Na6CoO4 (P42/nmc)

The starting structure is that of Li6ZnO4 (P42/nmc), with Zn replaced by Co, and Li replaced by Na.

VASP relaxed the atoms and the lattice in PBE+U, with PBE PAW potentials (O, Na_pv, Co), a 520 eV cutoff, Gaussian smearing of 0.05 eV, U = 3.32 eV on Co d and 3×3×4 k-points along the computed cell's own vectors. r2SCAN was run once at that geometry, with no U, from the same starting spins. The spins are collinear and spin–orbit coupling is left out, so no moment has an orbital part. An atom's moment is the part within a sphere round it, so the atoms' moments needn't add up to the cell's. In a test, such moments on V to Ni lay typically 0.2 to 0.4 μB from measured ordered moments. In a test, a search of spin orders like the one below ended with antiparallel spins for three in four known antiferromagnets, and with parallel ones for seven in eight ferromagnets.

Computing times, on virtual CPUs of a shared server
Method | k-points | Work | Runs | Total CPU time
PBE+U (VASP) | 3×3×4 | 1 cell of 22 atoms, relaxed | 3 | 23 min
r2SCAN (VASP) | 3×3×4 | 1 cell of 22 atoms, fixed geometry | 1 | 21 min
A total includes any relaxation, mostly from another method's geometry, and further runs for band edges, spin states, other properties or references, whose cells and meshes can differ.

The PBE+U formation energy is against the pure elements, each relaxed by the same method but with no U on Co. It includes the fitted corrections of Wang et al. (2021) that the Materials Project uses: −0.687 eV for each O and −1.638 eV for each Co. In a test on known compounds, such values lay typically 0.05 eV per atom from measured enthalpies, and over 0.18 in one case of ten. It doesn't show whether the crystal is stable against other compounds.

The crystal is tetragonal (P42/nmc). Its 22-atom cell in JSON:
{"lattice_angstrom": [[7.4806, 0.0, 0.0], [0.0, 7.4806, 0.0], [0.0, 0.0, 5.4897]], "species": ["O", "O", "O", "O", "O", "O", "O", "O", "Na", "Na", "Na", "Na", "Na", "Na", "Na", "Na", "Na", "Na", "Na", "Na", "Co", "Co"], "fractional": [[0.7558, 0.0, 0.3202], [0.5, 0.2558, 0.8202], [0.2558, 0.5, 0.1798], [0.0, 0.2442, 0.6798], [0.0, 0.7558, 0.6798], [0.5, 0.7442, 0.8202], [0.2442, 0.0, 0.3202], [0.7442, 0.5, 0.1798], [0.0, 0.5, 0.4067], [0.5, 0.0, 0.0933], [0.2869, 0.7131, 0.5], [0.2131, 0.2131, 0.0], [0.7869, 0.7869, 0.0], [0.7131, 0.2869, 0.5], [0.2131, 0.7869, 0.0], [0.2869, 0.2869, 0.5], [0.7131, 0.7131, 0.5], [0.5, 0.0, 0.5933], [0.0, 0.5, 0.9067], [0.7869, 0.2131, 0.0], [0.5, 0.5, 0.0], [0.0, 0.0, 0.5]]}

Spin moments in μB, in the same order of atoms:
PBE+U: 0.05 0.05 0.05 0.05 0.05 0.05 0.05 0.05 0.00 0.00 0.00 0.00 0.00 0.00 0.00 0.00 0.00 0.00 0.00 0.00 2.67 2.67
r2SCAN: 0.07 0.07 0.07 0.07 0.07 0.07 0.07 0.07 0.00 0.00 0.00 0.00 0.00 0.00 0.00 0.00 0.00 0.00 0.00 0.00 2.62 2.62

Net spin moment of the 22-atom cell: PBE+U gives 6.00 μB, r2SCAN gives 6.00 μB
Formation energy: PBE+U gives −1.432 eV/atom
Volume: PBE+U gives 13.96 Å³ per atom

In PBE+U the state given has parallel spins, and a gap at the computed k-points. Its spins started with sizes of 4 μB on Co. The crystal was first relaxed from a start with parallel spins, and one other pattern of signs was then tried at that geometry. The first state is the one given. The other had antiparallel spins that cancel, and lay within 1 meV per atom of Co of it, above or below. So small a difference leaves the true order open. The relaxation kept the symmetry of the atoms and their starting spins. Any distortions of under 0.02 Å were then averaged out.